Crystal record: Na2MnZnBi2 (P-4m2)

Na2MnZnBi2 was modelled from Na2MnZnSb2 (P-4m2; itself made from NaMnAs by substitution) by replacing Sb by Bi.

How was it computed?
Structure relaxed by PBE in the program VASP. Relaxed separately: the machine-learned potential SevenNet-0.

Computing times, on virtual CPUs of a shared server
Method | k-points | One run
PBE (VASP) | 5×5×5 | 2.7 min on 6 CPUs
SevenNet-0 | n/a | under 1 s on 1 CPU
One run is the wall time to compute the 12-atom cell from scratch, at fixed geometry with those k-points, plus any analysis of its bands, orbitals and charges, which differs between methods.

The density of states is a broadened average over interpolated bands, and can be 20% or more from the value at the Fermi level itself. The orbitals' densities at the program's own Fermi level add up to more than the PBE density of states. Two such values in three are over 10% too low, and some by half. The formation energy's elemental references include antiferromagnetic fcc Mn. Bulk Na2MnZnBi2 was computed with one antiparallel order, which can lower its symmetry. At its relaxed geometry under PBE, the parallel order ends about 150 meV per magnetic atom higher, and no other order was tried.

What does the calculation predict?
Formation energy (eV/atom): PBE gives −0.146, SevenNet-0 gives −0.128
Volume per atom (Å³): PBE gives 26.27, SevenNet-0 gives 26.52
Density of states within 0.4 eV of E_F (states/eV per atom): PBE gives 0.10

It has no band gap in PBE, and the states at the Fermi level are mainly Mn d and Bi p.

What is known of its stability?
At 0 K, SevenNet-0 finds a vibration that is very soft or unstable.

Where are the atoms?
Tetragonal, P-4m2 (No. 115), with a = 4.526 Å, c = 7.695 Å
Na 2g (1/2, 0, 0.337)
Mn 1a (0, 0, 0)
Zn 1b (1/2, 1/2, 0)
Bi 2g (0, 1/2, 0.229)